Relaxed structures: Nb2RuB2

In Nb2RuB2, one B atom in 16 was replaced by C or Ga. All runs used one cell of 40 atoms, in which the atoms and the lattice relaxed.

Nb2RuB2 (P4/mnc), relaxed in r2SCAN:
{"group": "P4/mnc", "cell": {"a": 5.9, "c": 6.809}, "sites": [["B", "8g", 0.112, 0.388, 0.25], ["Nb", "8h", 0.1667, 0.687, 0.5], ["Ru", "4e", 0, 0, 0.2205]]}

Nb2RuB2 (P4/mnc), relaxed in PBEsol:
{"group": "P4/mnc", "cell": {"a": 5.873, "c": 6.755}, "sites": [["B", "8g", 0.1124, 0.6124, 0.25], ["Nb", "8h", 0.1666, 0.3128, 0], ["Ru", "4e", 0, 0, 0.279]]}

Nb2RuB2 (P4/mnc), relaxed in HSE06:
{"group": "P4/mnc", "cell": {"a": 5.866, "c": 6.791}, "sites": [["B", "8g", 0.1127, 0.6127, 0.25], ["Nb", "8h", 0.166, 0.3133, 0], ["Ru", "4e", 0, 0, 0.2812]]}

C substituting for B in Nb2RuB2 (P4/mnc), 1 in 16, relaxed in r2SCAN:
{"group": "C2", "cell": {"a": 15.951, "b": 8.323, "c": 8.342, "beta": 121.47}, "sites": [["B", "2a", 0, 0.2672, 0], ["B", "2b", 0, 0.7618, 0.5], ["B", "2b", 0, 0.9868, 0.5], ["B", "4c", 0.0001, 0.8752, 0.8878], ["B", "4c", 0.0002, 0.3755, 0.3886], ["B", "4c", 0.2495, 0.8742, 0.3614], ["B", "4c", 0.2497, 0.4877, 0.2499], ["B", "4c", 0.2497, 0.2635, 0.25], ["B", "4c", 0.2497, 0.874, 0.1372], ["C", "2a", 0, 0.4781, 0], ["Nb", "4c", 0.1235, 0.6966, 0.1133], ["Nb", "4c", 0.1239, 0.3883, 0.9487], ["Nb", "4c", 0.1248, 0.1984, 0.6147], ["Nb", "4c", 0.1249, 0.0521, 0.135], ["Nb", "4c", 0.125, 0.8857, 0.4483], ["Nb", "4c", 0.1251, 0.8646, 0.8017], ["Nb", "4c", 0.1254, 0.3647, 0.3028], ["Nb", "4c", 0.1259, 0.5516, 0.6364], ["Ru", "4c", 0.0151, 0.6247, 0.2662], ["Ru", "4c", 0.0151, 0.1257, 0.7646], ["Ru", "4c", 0.2345, 0.1258, 0.9851], ["Ru", "4c", 0.2356, 0.6249, 0.4854]]}

C substituting for B in Nb2RuB2 (P4/mnc), 1 in 16, relaxed in PBEsol:
{"group": "C2", "cell": {"a": 15.831, "b": 8.286, "c": 8.306, "beta": 121.57}, "sites": [["B", "2a", 0, 0.2667, 0], ["B", "2b", 0, 0.7614, 0.5], ["B", "2b", 0, 0.9872, 0.5], ["B", "4c", 0.0001, 0.8754, 0.8874], ["B", "4c", 0.0002, 0.3755, 0.3884], ["B", "4c", 0.2495, 0.8741, 0.3618], ["B", "4c", 0.2495, 0.2632, 0.2498], ["B", "4c", 0.2497, 0.488, 0.2497], ["B", "4c", 0.2497, 0.8739, 0.1368], ["C", "2a", 0, 0.4786, 0], ["Nb", "4c", 0.1231, 0.6961, 0.1128], ["Nb", "4c", 0.1235, 0.3883, 0.9484], ["Nb", "4c", 0.1249, 0.1983, 0.6146], ["Nb", "4c", 0.1249, 0.0521, 0.135], ["Nb", "4c", 0.1249, 0.365, 0.3021], ["Nb", "4c", 0.125, 0.8645, 0.8018], ["Nb", "4c", 0.1251, 0.8859, 0.4484], ["Nb", "4c", 0.126, 0.5517, 0.6366], ["Ru", "4c", 0.0149, 0.1255, 0.7642], ["Ru", "4c", 0.015, 0.625, 0.2666], ["Ru", "4c", 0.2349, 0.1258, 0.9854], ["Ru", "4c", 0.2358, 0.625, 0.4855]]}

C substituting for B in Nb2RuB2 (P4/mnc), 1 in 16, relaxed in HSE06:
{"group": "C2", "cell": {"a": 15.901, "b": 8.274, "c": 8.287, "beta": 121.39}, "sites": [["B", "2a", 0, 0.266, 0], ["B", "2b", 0, 0.7608, 0.5], ["B", "2b", 0, 0.9874, 0.5], ["B", "4c", 0, 0.8754, 0.8872], ["B", "4c", 0.0002, 0.3756, 0.3877], ["B", "4c", 0.2496, 0.8741, 0.3623], ["B", "4c", 0.2498, 0.874, 0.1365], ["B", "4c", 0.2498, 0.4885, 0.2501], ["B", "4c", 0.25, 0.2626, 0.2502], ["C", "2a", 0, 0.4803, 0], ["Nb", "4c", 0.1237, 0.6973, 0.1131], ["Nb", "4c", 0.1241, 0.3887, 0.9496], ["Nb", "4c", 0.1248, 0.1989, 0.6142], ["Nb", "4c", 0.125, 0.8855, 0.4487], ["Nb", "4c", 0.1251, 0.8644, 0.8013], ["Nb", "4c", 0.1251, 0.0514, 0.1356], ["Nb", "4c", 0.1256, 0.3645, 0.3024], ["Nb", "4c", 0.1259, 0.5511, 0.6366], ["Ru", "4c", 0.0156, 0.6238, 0.2653], ["Ru", "4c", 0.0158, 0.1261, 0.7658], ["Ru", "4c", 0.2334, 0.1258, 0.984], ["Ru", "4c", 0.2349, 0.6248, 0.4847]]}

Ga substituting for B in Nb2RuB2 (P4/mnc), 1 in 16, relaxed in r2SCAN:
{"group": "C2", "cell": {"a": 16.073, "b": 8.412, "c": 8.395, "beta": 121.47}, "sites": [["B", "2a", 0, 0.7558, 0], ["B", "2b", 0, 0.0107, 0.5], ["B", "2b", 0, 0.2329, 0.5], ["B", "4c", 0, 0.1263, 0.8876], ["B", "4c", 0.0001, 0.6259, 0.3872], ["B", "4c", 0.2484, 0.238, 0.7484], ["B", "4c", 0.2487, 0.6218, 0.8601], ["B", "4c", 0.249, 0.6221, 0.6373], ["B", "4c", 0.2495, 0.0143, 0.7488], ["Ga", "2a", 0, 0.5033, 0], ["Nb", "4c", 0.1243, 0.4476, 0.6131], ["Nb", "4c", 0.1256, 0.1335, 0.4482], ["Nb", "4c", 0.1256, 0.8013, 0.6352], ["Nb", "4c", 0.1258, 0.1133, 0.8026], ["Nb", "4c", 0.1259, 0.9492, 0.1159], ["Nb", "4c", 0.1292, 0.642, 0.9478], ["Nb", "4c", 0.1305, 0.6221, 0.3126], ["Nb", "4c", 0.1337, 0.2937, 0.1438], ["Ru", "4c", 0.0136, 0.8776, 0.2637], ["Ru", "4c", 0.0151, 0.3685, 0.7551], ["Ru", "4c", 0.2333, 0.3759, 0.9834], ["Ru", "4c", 0.2359, 0.8754, 0.4868]]}

Ga substituting for B in Nb2RuB2 (P4/mnc), 1 in 16, relaxed in PBEsol:
{"group": "C2", "cell": {"a": 15.96, "b": 8.374, "c": 8.357, "beta": 121.55}, "sites": [["B", "2a", 0, 0.7563, 0], ["B", "2b", 0, 0.0102, 0.5], ["B", "2b", 0, 0.2333, 0.5], ["B", "4c", 0, 0.6259, 0.3867], ["B", "4c", 0.0001, 0.1261, 0.8872], ["B", "4c", 0.2484, 0.2384, 0.7485], ["B", "4c", 0.2488, 0.6218, 0.8606], ["B", "4c", 0.249, 0.622, 0.6371], ["B", "4c", 0.2497, 0.0138, 0.7491], ["Ga", "2a", 0, 0.5037, 0], ["Nb", "4c", 0.1243, 0.4476, 0.6131], ["Nb", "4c", 0.1257, 0.1335, 0.4484], ["Nb", "4c", 0.1257, 0.8014, 0.6354], ["Nb", "4c", 0.1259, 0.1132, 0.8027], ["Nb", "4c", 0.1261, 0.9492, 0.116], ["Nb", "4c", 0.1292, 0.6421, 0.9478], ["Nb", "4c", 0.1305, 0.6222, 0.3129], ["Nb", "4c", 0.1334, 0.2935, 0.1436], ["Ru", "4c", 0.0134, 0.8776, 0.2635], ["Ru", "4c", 0.0149, 0.3685, 0.7549], ["Ru", "4c", 0.2335, 0.376, 0.9837], ["Ru", "4c", 0.2363, 0.8754, 0.4871]]}

Ga substituting for B in Nb2RuB2 (P4/mnc), 1 in 16, relaxed in HSE06:
{"group": "C2", "cell": {"a": 16.023, "b": 8.362, "c": 8.35, "beta": 121.4}, "sites": [["B", "2a", 0, 0.7561, 0], ["B", "2b", 0, 0.0097, 0.5], ["B", "2b", 0, 0.2336, 0.5], ["B", "4c", 0, 0.1267, 0.1133], ["B", "4c", 0.0002, 0.6264, 0.3864], ["B", "4c", 0.2483, 0.239, 0.7481], ["B", "4c", 0.2489, 0.6215, 0.8612], ["B", "4c", 0.249, 0.6221, 0.6364], ["B", "4c", 0.2492, 0.0135, 0.7483], ["Ga", "2a", 0, 0.5022, 0], ["Nb", "4c", 0.1241, 0.4483, 0.6127], ["Nb", "4c", 0.1254, 0.1336, 0.4482], ["Nb", "4c", 0.1256, 0.113, 0.802], ["Nb", "4c", 0.1257, 0.9495, 0.1158], ["Nb", "4c", 0.1259, 0.8007, 0.6355], ["Nb", "4c", 0.1293, 0.6425, 0.9483], ["Nb", "4c", 0.1307, 0.6219, 0.3123], ["Nb", "4c", 0.1341, 0.2932, 0.1444], ["Ru", "4c", 0.0141, 0.8775, 0.2644], ["Ru", "4c", 0.0162, 0.3686, 0.7559], ["Ru", "4c", 0.2324, 0.3757, 0.9823], ["Ru", "4c", 0.2351, 0.8753, 0.4858]]}
